Relaxed structures: Sr2AlNbO6

In Sr2AlNbO6, a fraction x of the Sr atoms was replaced by Ba. Every composition used one cell of 20 atoms with 4 of these sites, and the atoms and the lattice relaxed.

BaSr3Al2Nb2O12 (I4mm), unstable to distortion according to a learned potential, relaxed in PBEsol:
{"group": "I4mm", "cell": {"a": 5.571, "c": 15.63}, "sites": [["Al", "4b", 0, 0.5, 0.0011], ["Ba", "2a", 0, 0, 0.3862], ["Nb", "4b", 0, 0.5, 0.2489], ["O", "4b", 0, 0.5, 0.1248], ["O", "4b", 0, 0.5, 0.375], ["O", "8c", 0.2474, 0.2474, 0.0022], ["O", "8c", 0.249, 0.249, 0.7486], ["Sr", "2a", 0, 0, 0.1091], ["Sr", "2a", 0, 0, 0.6085], ["Sr", "2a", 0, 0, 0.8931]]}

BaSrAlNbO6 (I4/mmm), relaxed in PBEsol:
{"group": "I4/mmm", "cell": {"a": 5.598, "c": 15.724}, "sites": [["Al", "4d", 0, 0.5, 0.25], ["Ba", "4e", 0, 0, 0.1356], ["Nb", "4c", 0, 0.5, 0], ["O", "8f", 0.25, 0.25, 0.25], ["O", "8g", 0, 0.5, 0.1246], ["O", "8h", 0.2478, 0.2478, 0.5], ["Sr", "4e", 0, 0, 0.3568]]}

Ba3SrAl2Nb2O12 (I4mm), relaxed in PBEsol:
{"group": "I4mm", "cell": {"a": 5.623, "c": 15.811}, "sites": [["Al", "4b", 0, 0.5, 0.0013], ["Ba", "2a", 0, 0, 0.114], ["Ba", "2a", 0, 0, 0.3865], ["Ba", "2a", 0, 0, 0.8873], ["Nb", "4b", 0, 0.5, 0.249], ["O", "4b", 0, 0.5, 0.1258], ["O", "4b", 0, 0.5, 0.374], ["O", "8c", 0.2472, 0.2472, 0.5022], ["O", "8c", 0.2489, 0.2489, 0.749], ["Sr", "2a", 0, 0, 0.607]]}
